Relaxed structures: MgZn5S5Se

One point defect at a time was put into MgZn5S5Se: S vacancy (site 2 of 5); S vacancy (site 3 of 5); S vacancy (site 5 of 5). The perfect cell has 24 atoms. Its lattice was held, and the atoms relaxed.

MgZn5S5Se (Pm), relaxed in HSE06 (our DFT code):
{"group": "Pm", "cell": {"a": 6.755, "b": 3.896, "c": 9.539, "beta": 90.06}, "sites": [["Mg", "1a", 0.9984, 0, 0.0028], ["S", "1a", 0.3429, 0, 0.0801], ["S", "1a", 0.6661, 0, 0.4193], ["S", "1a", 0.9984, 0, 0.7467], ["S", "1b", 0.5014, 0.5, 0.7502], ["S", "1b", 0.8236, 0.5, 0.0888], ["Se", "1b", 0.1672, 0.5, 0.4146], ["Zn", "1a", 0.3451, 0, 0.3264], ["Zn", "1a", 0.6653, 0, 0.6669], ["Zn", "1b", 0.168, 0.5, 0.6718], ["Zn", "1b", 0.5018, 0.5, 0.9977], ["Zn", "1b", 0.8218, 0.5, 0.3347]]}

MgZn5S5Se (Pm), relaxed in r2SCAN+D4 (our DFT code):
{"group": "Pm", "cell": {"a": 6.693, "b": 3.86, "c": 9.452, "beta": 90.09}, "sites": [["Mg", "1a", 0.9982, 0, 0.0027], ["S", "1a", 0.3439, 0, 0.0801], ["S", "1a", 0.666, 0, 0.4199], ["S", "1a", 0.9985, 0, 0.7456], ["S", "1b", 0.5014, 0.5, 0.7501], ["S", "1b", 0.8225, 0.5, 0.0898], ["Se", "1b", 0.1674, 0.5, 0.4142], ["Zn", "1a", 0.3457, 0, 0.326], ["Zn", "1a", 0.665, 0, 0.6671], ["Zn", "1b", 0.1683, 0.5, 0.6714], ["Zn", "1b", 0.5018, 0.5, 0.9975], ["Zn", "1b", 0.8213, 0.5, 0.3355]]}

MgZn5S5Se (Pm), relaxed in LDA (CP2K):
{"group": "Pm", "cell": {"a": 6.637, "b": 3.823, "c": 9.361, "beta": 90.04}, "sites": [["Mg", "1a", 0.9993, 0, 0.003], ["S", "1a", 0.3478, 0, 0.0805], ["S", "1a", 0.6654, 0, 0.4206], ["S", "1a", 0.9982, 0, 0.7428], ["S", "1b", 0.501, 0.5, 0.7499], ["S", "1b", 0.8195, 0.5, 0.0919], ["Se", "1b", 0.1673, 0.5, 0.4135], ["Zn", "1a", 0.3463, 0, 0.326], ["Zn", "1a", 0.6642, 0, 0.6672], ["Zn", "1b", 0.1687, 0.5, 0.6708], ["Zn", "1b", 0.5019, 0.5, 0.9967], ["Zn", "1b", 0.8205, 0.5, 0.337]]}

A neutral S vacancy (site 2 of 5) in MgZn5S5Se (Pm), 24-atom cell, relaxed in HSE06 (our DFT code):
23
Lattice="0 -7.7921 0 6.7552 3.8961 -0.0035 -0.0049 -3.8961 9.5387" pbc="T T T"
Zn 3.406 -5.81 0.027
Mg 6.698 -3.896 0.007
Zn 3.406 -1.982 0.027
S 3.438 -5.857 2.402
S 0.064 -3.896 2.415
S 3.438 -1.935 2.402
S 0.191 -7.792 2.478
Zn 2.331 -3.896 3.102
Zn 5.703 -2.001 3.108
Zn 5.703 2.001 3.108
Zn 2.464 -7.792 3.598
S 2.318 -3.896 5.509
Se 5.578 -5.893 5.562
Se 5.578 -1.899 5.562
Zn 3.849 -7.792 5.99
Zn 1.058 -5.606 6.42
Zn 4.503 -3.896 6.448
Zn 1.058 -2.186 6.42
S 4.386 -7.792 8.617
S 1.19 -9.749 8.7
S 1.19 -5.835 8.7
S 4.44 -3.896 8.78
Mg 0.002 -7.792 9.517

A neutral S vacancy (site 2 of 5) in MgZn5S5Se (Pm), 24-atom cell, relaxed in PBEsol (our DFT code):
23
Lattice="0 -7.7038 0 6.685 3.8519 -0.0051 -0.0073 -3.8519 9.4368" pbc="T T T"
Zn 3.364 -5.747 0.03
Mg 6.613 -3.852 -0.001
Zn 3.364 -1.957 0.03
S 3.405 -5.798 2.379
S 0.066 -3.852 2.412
S 3.405 -1.906 2.379
S 0.206 -7.704 2.477
Zn 2.314 -3.852 3.066
Zn 5.645 -1.98 3.082
Zn 5.645 1.98 3.082
Zn 2.444 -7.704 3.584
S 2.31 -3.852 5.432
Se 5.508 -5.843 5.51
Se 5.508 -1.86 5.51
Zn 3.773 -7.704 5.944
Zn 1.067 -5.555 6.326
Zn 1.067 -2.149 6.326
Zn 4.459 -3.852 6.375
S 4.305 -7.704 8.495
S 1.189 -9.641 8.588
S 1.189 -5.766 8.588
S 4.373 -3.852 8.682
Mg -0.002 -7.704 9.416

A neutral S vacancy (site 2 of 5) in MgZn5S5Se (Pm), 24-atom cell, relaxed in r2SCAN (our DFT code):
23
Lattice="0 -7.7482 0 6.719 3.8741 -0.004 -0.0056 -3.8741 9.4869" pbc="T T T"
Zn 3.388 -5.775 0.028
Mg 6.656 -3.874 0.012
Zn 3.388 -1.973 0.028
S 3.424 -5.826 2.387
S 0.066 -3.874 2.412
S 3.424 -1.922 2.387
S 0.206 -7.748 2.481
Zn 2.325 -3.874 3.077
Zn 5.677 -1.994 3.091
Zn 5.677 1.994 3.091
Zn 2.47 -7.748 3.616
Se 5.542 -5.862 5.532
S 2.311 -3.874 5.47
Se 5.542 -1.886 5.532
Zn 3.806 -7.748 5.93
Zn 1.045 -5.556 6.384
Zn 4.476 -3.874 6.416
Zn 1.045 -2.192 6.384
S 1.189 -9.696 8.645
S 4.35 -7.748 8.556
S 1.189 -5.8 8.645
S 4.406 -3.874 8.731
Mg 0 -7.748 9.465

A neutral S vacancy (site 2 of 5) in MgZn5S5Se (Pm), 24-atom cell, relaxed in r2SCAN+D4 (our DFT code):
23
Lattice="0 -7.7204 0 6.6932 3.8602 -0.0052 -0.0074 -3.8602 9.4522" pbc="T T T"
Zn 3.37 -5.76 0.031
Mg 6.633 -3.86 0.001
Zn 3.37 -1.96 0.031
S 3.403 -5.812 2.384
S 0.064 -3.86 2.402
S 3.403 -1.909 2.384
S 0.201 -7.72 2.469
Zn 2.315 -3.86 3.067
Zn 5.65 -1.984 3.08
Zn 5.65 1.984 3.08
Zn 2.442 -7.72 3.612
S 2.305 -3.86 5.446
Se 5.521 -5.847 5.514
Se 5.521 -1.873 5.514
Zn 3.784 -7.72 5.944
Zn 1.064 -5.566 6.341
Zn 1.064 -2.154 6.341
Zn 4.462 -3.86 6.387
S 4.327 -7.72 8.525
S 1.184 -9.659 8.606
S 1.184 -5.781 8.606
S 4.388 -3.86 8.698
Mg 0 -7.72 9.43

A neutral S vacancy (site 2 of 5) in MgZn5S5Se (Pm), 24-atom cell, relaxed in LDA (CP2K):
23
Lattice="0 -7.6454 0 6.637 3.8227 -0.0026 -0.0036 -3.8227 9.3613" pbc="T T T"
Zn 3.336 -5.706 0.038
Mg 6.571 -3.823 0
Zn 3.336 -1.94 0.038
S 3.378 -5.759 2.367
S 0.064 -3.823 2.404
S 3.378 -1.887 2.367
S 0.208 -7.645 2.478
Zn 2.299 -3.823 3.041
Zn 5.602 -1.963 3.065
Zn 5.602 1.963 3.065
Zn 2.425 -7.645 3.567
S 2.295 -3.823 5.382
Se 5.47 -5.803 5.475
Se 5.47 -1.843 5.475
Zn 3.754 -7.645 5.917
Zn 1.082 -5.538 6.254
Zn 4.423 -3.823 6.318
Zn 1.082 -2.107 6.254
S 4.261 -7.645 8.426
S 1.196 -9.566 8.505
S 1.196 -5.725 8.505
S 4.323 -3.823 8.608
Mg 6.631 -3.823 9.329

A neutral S vacancy (site 3 of 5) in MgZn5S5Se (Pm), 24-atom cell, relaxed in HSE06 (our DFT code):
23
Lattice="0 -7.7921 0 6.7552 3.8961 -0.0035 -0.0049 -3.8961 9.5387" pbc="T T T"
Zn 3.317 -5.844 0.037
Zn 3.695 -1.948 0.131
S 0.024 -7.819 2.292
S 0.024 -3.869 2.292
S 3.355 -5.844 2.393
S 3.35 -1.948 2.422
Zn 5.675 -1.948 3.088
Zn 5.634 1.948 3.101
Zn 2.209 -7.755 3.233
Zn 2.209 -3.933 3.233
S 2.154 -7.72 5.612
Se 5.605 -5.844 5.555
S 2.154 -3.969 5.612
Se 5.627 -1.948 5.566
Zn 4.361 -7.801 6.345
Zn 4.361 -3.887 6.345
Zn 1.204 -1.948 6.331
Zn 1.07 -5.844 6.891
S 1.148 -9.74 8.69
S 4.442 -7.818 8.74
S 4.442 -3.87 8.74
Mg 0.114 -7.592 9.325
Mg 0.114 -4.097 9.325

A neutral S vacancy (site 3 of 5) in MgZn5S5Se (Pm), 24-atom cell, relaxed in PBEsol (our DFT code):
23
Lattice="0 -7.7038 0 6.685 3.8519 -0.0051 -0.0073 -3.8519 9.4368" pbc="T T T"
Zn 3.287 -5.778 0.039
Zn 3.626 -1.926 0.126
S 0.02 -7.73 2.275
S 0.02 -3.825 2.275
S 3.32 -5.778 2.371
S 3.305 -1.926 2.406
Zn 5.609 -1.926 3.043
Zn 5.573 1.926 3.071
Zn 2.181 -7.665 3.199
Zn 2.181 -3.891 3.199
Se 5.546 -5.778 5.502
Se 5.57 -1.926 5.508
S 2.126 -7.624 5.554
S 2.126 -3.932 5.554
Zn 4.309 -7.713 6.287
Zn 4.309 -3.842 6.287
Zn 1.195 -1.926 6.262
Zn 1.07 -5.778 6.804
S 1.146 -9.63 8.589
S 4.385 -7.73 8.647
S 4.385 -3.826 8.647
Mg 0.138 -7.476 9.202
Mg 0.138 -4.08 9.202

A neutral S vacancy (site 3 of 5) in MgZn5S5Se (Pm), 24-atom cell, relaxed in r2SCAN (our DFT code):
23
Lattice="0 -7.7482 0 6.719 3.8741 -0.004 -0.0056 -3.8741 9.4869" pbc="T T T"
Zn 3.302 -5.811 0.038
Zn 3.691 -1.937 0.139
S 0.023 -7.776 2.279
S 0.023 -3.847 2.279
S 3.338 -5.811 2.38
S 3.329 -1.937 2.415
Zn 5.645 -1.937 3.07
Zn 5.603 1.937 3.086
Zn 2.195 -7.708 3.22
Zn 2.195 -3.914 3.22
Se 5.574 -5.811 5.525
Se 5.596 -1.937 5.536
S 2.135 -7.667 5.582
S 2.135 -3.955 5.582
Zn 4.33 -7.758 6.305
Zn 4.33 -3.864 6.305
Zn 1.204 -1.937 6.283
Zn 1.057 -5.811 6.898
S 1.152 -9.685 8.631
S 4.411 -7.773 8.688
S 4.411 -3.85 8.688
Mg 0.121 -7.545 9.258
Mg 0.121 -4.077 9.258

A neutral S vacancy (site 3 of 5) in MgZn5S5Se (Pm), 24-atom cell, relaxed in r2SCAN+D4 (our DFT code):
23
Lattice="0 -7.7204 0 6.6932 3.8602 -0.0052 -0.0074 -3.8602 9.4522" pbc="T T T"
Zn 3.289 -5.79 0.037
Zn 3.649 -1.93 0.128
S 0.022 -7.748 2.268
S 0.022 -3.833 2.268
S 3.323 -5.79 2.372
S 3.312 -1.93 2.406
Zn 5.621 -1.93 3.052
Zn 5.58 1.93 3.072
Zn 2.185 -7.681 3.209
Zn 2.185 -3.9 3.209
Se 5.553 -5.79 5.504
Se 5.582 -1.93 5.515
S 2.126 -7.637 5.564
S 2.126 -3.943 5.564
Zn 4.315 -7.733 6.283
Zn 4.315 -3.848 6.283
Zn 1.198 -1.93 6.262
Zn 1.064 -5.79 6.876
S 1.143 -9.651 8.602
S 4.394 -7.746 8.657
S 4.394 -3.835 8.657
Mg 0.124 -7.512 9.223
Mg 0.124 -4.068 9.223

A neutral S vacancy (site 3 of 5) in MgZn5S5Se (Pm), 24-atom cell, relaxed in LDA (CP2K):
23
Lattice="0 -7.6454 0 6.637 3.8227 -0.0026 -0.0036 -3.8227 9.3613" pbc="T T T"
Zn 3.259 -5.734 0.036
Zn 3.626 -1.911 0.145
S 0.02 -7.672 2.271
S 0.02 -3.796 2.271
S 3.298 -5.734 2.352
S 3.281 -1.911 2.401
Zn 5.57 -1.911 3.014
Zn 5.531 1.911 3.051
Zn 2.167 -7.603 3.172
Zn 2.167 -3.866 3.172
S 2.11 -7.564 5.509
Se 5.508 -5.734 5.463
S 2.11 -3.904 5.509
Se 5.512 -1.911 5.462
Zn 4.275 -7.646 6.249
Zn 4.275 -3.822 6.249
Zn 1.187 -1.911 6.216
Zn 1.046 -5.734 6.693
S 1.142 -9.557 8.519
S 4.35 -7.672 8.582
S 4.35 -3.796 8.582
Mg 0.167 -7.376 9.12
Mg 0.167 -4.092 9.12

A neutral S vacancy (site 5 of 5) in MgZn5S5Se (Pm), 24-atom cell, relaxed in HSE06 (our DFT code):
23
Lattice="0 -7.7921 0 6.7552 3.8961 -0.0035 -0.0049 -3.8961 9.5387" pbc="T T T"
Zn 3.135 -1.484 0.164
S 3.396 -5.802 2.226
S 0.008 -3.901 2.417
S 6.732 -3.919 2.382
S 3.364 -1.928 2.394
Zn 5.639 -1.947 3.148
Zn 2.273 -7.716 3.178
Zn 5.565 -5.877 3.177
Zn 2.266 -3.942 3.151
S 2.257 -3.931 5.512
S 2.302 -7.846 5.571
Se 5.613 -2.002 5.604
Se 5.545 -6.054 5.668
Zn 1.213 -5.899 6.285
Zn 1.146 -1.975 6.324
Zn 4.449 -4.006 6.36
Zn 4.377 -8.016 6.906
S 1.221 -9.795 8.683
S 1.151 -5.847 8.672
S 4.485 -3.848 8.725
Zn 3.602 -9.388 9.202
Mg 6.602 -7.815 9.432
Mg 0.044 -7.855 9.518

A neutral S vacancy (site 5 of 5) in MgZn5S5Se (Pm), 24-atom cell, relaxed in PBEsol (our DFT code):
23
Lattice="0 -7.7038 0 6.685 3.8519 -0.0051 -0.0073 -3.8519 9.4368" pbc="T T T"
Zn 3.095 -1.453 0.167
S 3.367 -5.73 2.184
S 0.01 -3.854 2.415
S 6.663 -3.875 2.368
S 3.334 -1.907 2.373
Zn 2.252 -7.625 3.132
Zn 2.248 -3.896 3.115
Zn 5.583 -1.925 3.12
Zn 5.507 -5.806 3.151
S 2.238 -3.885 5.446
S 2.29 -7.759 5.507
Se 5.48 -6.001 5.62
Se 5.553 -1.975 5.554
Zn 1.21 -5.831 6.211
Zn 1.137 -1.951 6.249
Zn 4.401 -3.965 6.294
Zn 4.316 -7.936 6.86
S 1.231 -9.703 8.579
S 1.145 -5.771 8.563
S 4.431 -3.791 8.627
Zn 3.562 -9.279 9.098
Mg 6.447 -7.731 9.298
Mg 0.057 -7.772 9.417

A neutral S vacancy (site 5 of 5) in MgZn5S5Se (Pm), 24-atom cell, relaxed in r2SCAN (our DFT code):
23
Lattice="0 -7.7482 0 6.719 3.8741 -0.004 -0.0056 -3.8741 9.4869" pbc="T T T"
Zn 3.109 -1.452 0.172
S 3.38 -5.766 2.202
S 0.008 -3.879 2.416
S 6.695 -3.899 2.378
S 3.348 -1.918 2.382
Zn 2.257 -3.922 3.133
Zn 5.61 -1.936 3.138
Zn 2.264 -7.668 3.156
Zn 5.531 -5.845 3.168
S 2.293 -7.806 5.537
S 2.246 -3.91 5.478
Se 5.507 -6.031 5.646
Se 5.581 -1.993 5.579
Zn 1.211 -5.868 6.244
Zn 4.423 -3.989 6.326
Zn 1.137 -1.965 6.281
Zn 4.342 -7.985 6.898
S 1.224 -9.745 8.628
S 1.154 -5.811 8.617
S 4.458 -3.82 8.675
Zn 3.59 -9.316 9.124
Mg 6.542 -7.773 9.37
Mg 0.05 -7.812 9.468

A neutral S vacancy (site 5 of 5) in MgZn5S5Se (Pm), 24-atom cell, relaxed in r2SCAN+D4 (our DFT code):
23
Lattice="0 -7.7204 0 6.6932 3.8602 -0.0052 -0.0074 -3.8602 9.4522" pbc="T T T"
Zn 3.098 -1.454 0.165
S 3.369 -5.745 2.189
S 0.009 -3.864 2.407
S 6.669 -3.885 2.366
S 3.337 -1.914 2.371
Zn 2.255 -7.642 3.14
Zn 2.249 -3.907 3.12
Zn 5.589 -1.929 3.125
Zn 5.512 -5.824 3.157
S 2.289 -7.778 5.516
S 2.237 -3.896 5.456
Se 5.485 -6.011 5.627
Se 5.556 -1.98 5.559
Zn 1.205 -5.848 6.219
Zn 4.406 -3.972 6.302
Zn 1.135 -1.957 6.258
Zn 4.324 -7.95 6.885
S 1.221 -9.716 8.599
S 1.143 -5.79 8.583
S 4.44 -3.804 8.644
Zn 3.575 -9.28 9.101
Mg 6.494 -7.746 9.328
Mg 0.051 -7.787 9.433

A neutral S vacancy (site 5 of 5) in MgZn5S5Se (Pm), 24-atom cell, relaxed in LDA (CP2K):
23
Lattice="0 -7.6454 0 6.637 3.8227 -0.0026 -0.0036 -3.8227 9.3613" pbc="T T T"
Zn 3.074 -1.447 0.171
S 3.348 -5.687 2.172
S 0.014 -3.822 2.407
S 6.62 -3.846 2.359
S 3.317 -1.893 2.361
Zn 2.239 -7.57 3.102
Zn 5.477 -5.757 3.131
Zn 2.237 -3.864 3.092
Zn 5.549 -1.913 3.098
S 2.227 -3.853 5.402
S 2.286 -7.701 5.464
Se 5.521 -1.959 5.516
Se 5.45 -5.949 5.581
Zn 1.213 -5.787 6.163
Zn 4.369 -3.931 6.248
Zn 1.141 -1.935 6.203
Zn 4.297 -7.868 6.791
S 1.241 -9.646 8.51
S 1.146 -5.715 8.486
S 4.392 -3.754 8.559
Zn 3.53 -9.223 9.053
Mg 6.305 -7.685 9.19
Mg 0.07 -7.713 9.331
